Relaxed structures: Zr2GeSiO8

In Zr2GeSiO8, every O atom was replaced by S, Se or Te. Each began in the structure of Zr2GeSiO8, and the atoms and the lattice relaxed within its symmetry.

Zr2GeSiSe8 (Pmmm), unstable to distortion according to a learned potential, relaxed in PBEsol (VASP):
{"group": "Pmmm", "cell": {"a": 3.689, "b": 8.789, "c": 8.968}, "sites": [["Ge", "1d", 0.5, 0, 0.5], ["Se", "2m", 0, 0.29, 0], ["Se", "2n", 0, 0.1933, 0.5], ["Se", "2s", 0.5, 0, 0.1809], ["Se", "2t", 0.5, 0.5, 0.2966], ["Si", "1a", 0, 0, 0], ["Zr", "1f", 0.5, 0.5, 0], ["Zr", "1g", 0, 0.5, 0.5]]}
